Relaxed structures: CuGaS2

The Cu and Ga atoms of CuGaS2 were arranged in different patterns on the sites that they share. All patterns used one cell of 16 atoms with 8 of these sites, and the atoms and the lattice relaxed.

CuGaS2 (Fdd2), relaxed in r2SCAN (VASP):
{"group": "Fdd2", "cell": {"a": 7.519, "b": 7.526, "c": 10.513}, "sites": [["Cu", "8a", 0, 0, 0.0004], ["Ga", "8a", 0, 0, 0.4998], ["S", "16b", 0.0001, 0.2502, 0.1249]]}

CuGaS2 (Fdd2), relaxed in PBEsol (VASP):
{"group": "Fdd2", "cell": {"a": 7.471, "b": 7.473, "c": 10.479}, "sites": [["Cu", "8a", 0, 0, 0.25], ["Ga", "8a", 0, 0, 0.75], ["S", "16b", 0.0019, 0.2481, 0.375]]}

CuGaS2 (Fdd2), relaxed in WC (SIESTA):
{"group": "Fdd2", "cell": {"a": 7.503, "b": 7.504, "c": 10.551}, "sites": [["Cu", "8a", 0, 0, 0.0002], ["Ga", "8a", 0, 0, 0.4999], ["S", "16b", 0.0028, 0.2473, 0.125]]}

CuGaS2 (Pmm2), relaxed in r2SCAN (VASP):
{"group": "Pmm2", "cell": {"a": 3.718, "b": 3.718, "c": 5.372}, "sites": [["Cu", "1c", 0.5, 0, 0.4999], ["Ga", "1b", 0, 0.5, 0], ["S", "1a", 0, 0, 0.7467], ["S", "1d", 0.5, 0.5, 0.2534]]}

CuGaS2 (started in Pmm2), relaxed in PBEsol (VASP):
{"group": "P-4m2", "cell": {"a": 3.706, "c": 5.319}, "sites": [["Cu", "1a", 0, 0, 0], ["Ga", "1c", 0.5, 0.5, 0.5], ["S", "2g", 0, 0.5, 0.2432]]}

CuGaS2 (started in Pmm2), relaxed in WC (SIESTA):
{"group": "P-4m2", "cell": {"a": 3.732, "c": 5.329}, "sites": [["Cu", "1a", 0, 0, 0], ["Ga", "1c", 0.5, 0.5, 0.5], ["S", "2g", 0, 0.5, 0.2415]]}

CuGaS2 (Ama2), relaxed in PBEsol (VASP):
{"group": "Ama2", "cell": {"a": 7.478, "b": 7.46, "c": 10.537}, "sites": [["Cu", "4a", 0, 0, 0.0068], ["Cu", "4b", 0.25, 0.2424, 0.2536], ["Ga", "4a", 0, 0, 0.4937], ["Ga", "4b", 0.25, 0.2755, 0.7519], ["S", "4b", 0.25, 0.0063, 0.122], ["S", "4b", 0.25, 0.4998, 0.1316], ["S", "8c", 0.0012, 0.2575, 0.3778]]}

CuGaS2 (Ama2), relaxed in WC (SIESTA):
{"group": "Ama2", "cell": {"a": 7.518, "b": 7.493, "c": 10.601}, "sites": [["Cu", "4a", 0, 0, 0.0073], ["Cu", "4b", 0.25, 0.2415, 0.254], ["Ga", "4a", 0, 0, 0.4936], ["Ga", "4b", 0.25, 0.2765, 0.7516], ["S", "4b", 0.25, 0.0078, 0.1212], ["S", "4b", 0.25, 0.4989, 0.1322], ["S", "8c", 0.0018, 0.2586, 0.3777]]}

CuGaS2 (Amm2), relaxed in PBEsol (VASP):
{"group": "Amm2", "cell": {"a": 7.483, "b": 7.477, "c": 10.551}, "sites": [["Cu", "4c", 0.2436, 0, 0.0083], ["Cu", "4d", 0, 0.2412, 0.2468], ["Ga", "4c", 0.2363, 0, 0.4911], ["Ga", "4e", 0.5, 0.2304, 0.2609], ["S", "2a", 0, 0, 0.1253], ["S", "2a", 0, 0, 0.6296], ["S", "2b", 0.5, 0, 0.1206], ["S", "2b", 0.5, 0, 0.6308], ["S", "8f", 0.2446, 0.2401, 0.8774]]}

CuGaS2 (Amm2), relaxed in WC (SIESTA):
{"group": "Amm2", "cell": {"a": 7.53, "b": 7.52, "c": 10.59}, "sites": [["Cu", "4c", 0.2431, 0, 0.009], ["Cu", "4d", 0, 0.2411, 0.247], ["Ga", "4c", 0.2355, 0, 0.4907], ["Ga", "4e", 0.5, 0.23, 0.2608], ["S", "2a", 0, 0, 0.1258], ["S", "2a", 0, 0, 0.631], ["S", "2b", 0.5, 0, 0.1191], ["S", "2b", 0.5, 0, 0.6302], ["S", "8f", 0.2435, 0.2386, 0.8773]]}
